BaZrRhAl (F-43m)

This crystal was derived from MgZrRhAl (F-43m) by replacing Mg by Ba.

Structure relaxed by r2SCAN in the program VASP. Relaxed separately: PBEsol (Quantum ESPRESSO), the machine-learned potential PET-OMat-S and the hybrid B3LYP (VASP).

Computing times, on virtual CPUs of a shared Intel Xeon server
Method | k-points | One run
r2SCAN (VASP) | 7×7×7 | not given
r2SCAN (GPAW) | 7×7×7 | 1.7 min on 2 CPUs
PBEsol (Quantum ESPRESSO) | 7×7×7 | not given
mBJ (VASP) | 7×7×7 | not given
TASK (VASP) | 7×7×7 | not given
B3LYP (VASP) | 4×4×4 | not given
HSE06 (VASP) | 4×4×4 | not given
PET-OMat-S | n/a | under 1 s on 1 CPU
One run is the wall time to compute the 4-atom cell from scratch, at fixed geometry with those k-points, plus any analysis of its bands, orbitals and charges, which differs between methods. Semilocal runs correct the energies, forces and stresses of B3LYP (VASP) and HSE06 (VASP) for a coarse k-mesh, and a single run's time leaves them out.

A machine-learned potential finds that this structure, once disturbed, distorts and gains at least 539 meV per atom. B3LYP is a global hybrid with parameters that were fitted to molecules.

{"space_group": "F-43m (No. 216)", "abc_angstrom": [6.944, 6.944, 6.944], "angles": [90, 90, 90], "sites": [["Ba", "4a", 0, 0, 0], ["Al", "4d", 0.25, 0.25, 0.75], ["Zr", "4c", 0.25, 0.25, 0.25], ["Rh", "4b", 0, 0, 0.5]]}

At 0 K, PBEsol finds it unstable against strain. In r2SCAN it is unstable against its elements.

Property | r2SCAN | PBEsol | PET-OMat-S | B3LYP
Formation energy (eV/atom) | 0.062 | 0.053 | 0.147 | n/a
Volume per atom (Å³) | 20.93 | 20.31 | 21.45 | 21.86
Highest TO phonon at Γ (cm⁻¹) | n/a | 231 | 224 | n/a

It has no band gap in r2SCAN.